Relaxed structures: CaThBr6

In CaThBr6, a fraction x of the Th atoms was replaced by Hf. Every composition used one cell of 16 atoms with 2 of these sites, and the atoms and the lattice relaxed.

CaHfBr6 (Pmma), relaxed in rVV10:
{"group": "Pmma", "cell": {"a": 9.033, "b": 3.825, "c": 12.793}, "sites": [["Br", "2e", 0.25, 0, 0.5768], ["Br", "2f", 0.25, 0.5, 0.0873], ["Br", "4i", 0.0521, 0, 0.8559], ["Br", "4j", 0.078, 0.5, 0.3469], ["Ca", "2f", 0.25, 0.5, 0.7403], ["Hf", "2e", 0.25, 0, 0.2395]]}
